Tetragonal KRbSeBr6 from first principles

This crystal was built from K2SeBr6 (Fm-3m) by replacing 50% of the K by Rb in an ordered pattern, then rearranging the K and Rb atoms into a pattern of space group P4/nmm.

How was it computed?
Structure relaxed by PBE in the program VASP. Also run on that structure: the hybrid B3LYP (VASP). Relaxed separately: the machine-learned potential MACE-MPA-0.

Computing times, on virtual CPUs of a shared server
Method | k-points | One run
PBE (VASP) | 3×3×2 | 4.8 min on 1 CPU
r2SCAN+D3(BJ) (VASP) | 3×3×2 | 8.1 min on 2 CPUs
B3LYP (VASP) | 2×2×1 | 6 min on 2 CPUs
MACE-MPA-0 | n/a | under 1 s on 1 CPU
One run is the wall time to compute the 18-atom cell from scratch, at fixed geometry with those k-points, plus any analysis of its bands, orbitals and charges, which differs between methods.

The B3LYP k-mesh misses a band edge, which was reached by a step of 0.43 eV along the PBE bands. The formation energy's elemental references include the Br2 molecule.

What does the calculation predict?
Method | Band gap (eV) | Formation energy (eV/atom) | Volume per atom (Å³) | Harmonic-mean electron mass (m_e)
PBE | 1.71 | −1.005 | 34.74 | 0.413
B3LYP | 2.99 | n/a | n/a | n/a
MACE-MPA-0 | n/a | −1.075 | 35.21 | n/a

In PBE the gap is indirect; the valence edge is mainly Br p; the conduction edge is mainly Se p and Br p.

What is known of its stability?
At 0 K, MACE-MPA-0 finds a vibration that is very soft or unstable.

Where are the atoms?
The crystal is tetragonal (P4/nmm). Its primitive cell in POSCAR format:
KRbSeBr6
1.0
6.227 2.2016 -3.8133
0 -6.6048 -3.8133
-6.2069 4.3889 -7.6018
K Rb Se Br
2 2 2 12
Direct
0.5 0 0.25
0 0.5 0.25
0 0.5 0.75
0.5 0 0.75
0 0 0.0045
0.5 0.5 0.4955
0.7414 0.2586 0.4945
0.2414 0.7586 0.0055
0 0 0.2453
0.5 0.5 0.7389
0 0 0.7611
0.5 0.5 0.2547
0.7414 0.7414 0.4945
0.2414 0.2414 0.0055
0.7586 0.7586 0.0055
0.2586 0.2586 0.4945
0.2586 0.7414 0.4945
0.7586 0.2414 0.0055